Relaxed structures: CaMg2

In CaMg2, every Mg atom was replaced by Li, Al or Cd. Each began in the structure of CaMg2, and the atoms and the lattice relaxed within its symmetry.

CaMg2 (I4/mmm), relaxed in PBEsol (GPAW):
{"group": "I4/mmm", "cell": {"a": 3.736, "c": 11.814}, "sites": [["Ca", "2b", 0, 0, 0.5], ["Mg", "4e", 0, 0, 0.1835]]}

CaLi2 (I4/mmm), relaxed in PBEsol (GPAW) (doubtful):
{"group": "I4/mmm", "cell": {"a": 3.795, "c": 11.36}, "sites": [["Ca", "2b", 0, 0, 0.5], ["Li", "4e", 0, 0, 0.1907]]}

CaCd2 (I4/mmm), relaxed in PBEsol (GPAW):
{"group": "I4/mmm", "cell": {"a": 3.62, "c": 11.15}, "sites": [["Ca", "2b", 0, 0, 0.5], ["Cd", "4e", 0, 0, 0.1827]]}

CaAl2 (I4/mmm), held on the lattice of CaMg2, relaxed in PBEsol (GPAW):
{"group": "I4/mmm", "cell": {"a": 3.736, "c": 11.812}, "sites": [["Al", "4e", 0, 0, 0.1982], ["Ca", "2b", 0, 0, 0.5]]}
